Computed properties of Zr2NbPtSi4 (Pm)

Zr2NbPtSi4 was modelled from Zr2TiPtSi4 (Pm; itself made from TiSi by substitution) by replacing Ti by Nb.

Method
VASP relaxed the cell in r2SCAN, with PBE PAW potentials (Si, Zr_sv, Nb_sv, Pt), a 450 eV cutoff, Gaussian smearing of 0.1 eV. A copy was also relaxed with PBEsol (VASP) and the machine-learned potential PET-OMat-S.

Computing times, on virtual CPUs of a shared Intel Xeon server
Method | k-points | One run
r2SCAN (VASP) | 7×9×6 | 2.7 min on 4 CPUs
PBEsol (VASP) | 7×9×6 | 4.4 min on 1 CPU
SCAN (VASP) | 7×9×6 | 6.5 min on 2 CPUs
PET-OMat-S | n/a | under 1 s on 1 CPU
One run is the wall time to compute the 8-atom cell from scratch, at fixed geometry with those k-points, plus any analysis of its bands, orbitals and charges, which differs between methods.

The density of states is a broadened average over interpolated bands, and can be 20% or more from the value at the Fermi level itself.

Structure
data_Zr2NbPtSi4
_symmetry_space_group_name_H-M 'Pm'
_symmetry_Int_Tables_number 6
_cell_length_a 5.277
_cell_length_b 3.807
_cell_length_c 6.617
_cell_angle_alpha 90
_cell_angle_beta 98.52
_cell_angle_gamma 90
loop_
_atom_site_label
_atom_site_fract_x
_atom_site_fract_y
_atom_site_fract_z
Si1 0.9093 0.5 0.4882
Si2 0.2007 0 0.5514
Si3 0.3255 0 0.9768
Si4 0.5928 0.5 0.926
Nb1 0.6822 0 0.6729
Zr1 0.3896 0.5 0.2993
Zr2 0.8544 0 0.1827
Pt1 0.0455 0.5 0.9026

Properties
Method | Formation energy (eV/atom) | Volume per atom (Å³) | Bulk modulus (GPa) | Density of states at E_F (states/eV per atom)
r2SCAN | −0.661 | 16.44 | n/a | 0.41
PBEsol | −0.718 | 16.12 | n/a | 0.46
PET-OMat-S | −0.641 | 16.51 | 145 | n/a

It has no band gap in r2SCAN, and the states at the Fermi level are mainly Zr d and Nb d.

Stability
At 0 K, PET-OMat-S finds no imaginary vibration in a supercell of 64 atoms.